Tetragonal Ba4SbP from first principles

This crystal was derived from Ba4AsP (P4/mmm) by replacing As by Sb.

r2SCAN: meta-GGA DFT (our DFT code), gave the structure
HSE06: hybrid DFT (our DFT code), relaxed for itself

Computing times, on virtual CPUs of a shared AMD EPYC server
Method | k-points | One run
r2SCAN (our DFT code) | 7×7×5 | 28 s on 1 CPU
r2SCAN+SOC (our DFT code) | 7×7×5 | 76 s on 1 CPU
HSE06 (our DFT code) | 6×6×4 | 48 s on 4 CPUs
One run is the wall time to compute the 6-atom cell from scratch, at fixed geometry with those k-points, plus any analysis of its bands, orbitals and charges, which differs between methods.

The formation energy's elemental references include orthorhombic P. The plasma energy is the unscreened one, from the bands' slopes on the Fermi surface, which was sampled on a fine grid of its own, and not on the k-mesh. It is not the plasmon's energy, which is shifted by transitions between bands. Among metals that have been measured, Drude fits to optical data mostly come within 10% of such values for simple and noble metals. They are up to about 40% lower for transition metals and their compounds, and lower still for strongly correlated ones. The mean over directions is a root mean square. The resistivity is only the part that phonons cause in a perfect, ordered crystal, by the Boltzmann equation with harmonic phonons and no thermal expansion. In tests, half of 74 compounds measured 1.1 to 2 times r2SCAN's value, or 1.2 to 2.1 times PBEsol's, in part from their defects. A quarter measured more, carbides often several times as much, and a few about a third less than was computed. The mean over directions is the inverse of the mean conductivity, and is near a polycrystal's value. HSE06 tends to make a metal's bands too wide and its moments too large, so a GGA is often nearer to measurement.

Method | Formation energy (eV/atom) | Volume per atom (Å³) | Resistivity from phonons at 300 K (mean over directions), in μΩ cm | Drude plasma energy (mean over directions), in eV
r2SCAN | −1.043 | 41.96 | 73.3 | 2.21
HSE06 | −0.966 | 41.72 | n/a | n/a

It has no band gap in r2SCAN, and the states at the Fermi level are mainly Ba d. It has none in HSE06 either. GAM in the program VASP disagrees on the formation energy, giving −0.447 eV/atom. Local-orbital LDA in the program SIESTA disagrees on the volume per atom, giving 37.07 Å³.

At 0 K, r2SCAN finds no imaginary vibration in a supercell of 48 atoms, though local-orbital LDA in the program SIESTA finds it unstable, with imaginary vibration at the zone centre (down to 34i cm⁻¹).

{"space_group": "P4/mmm (No. 123)", "abc_angstrom": [5.612, 5.612, 7.993], "angles": [90, 90, 90], "sites": [["P", "1d", 0.5, 0.5, 0.5], ["Sb", "1a", 0, 0, 0], ["Ba", "4i", 0, 0.5, 0.2717]]}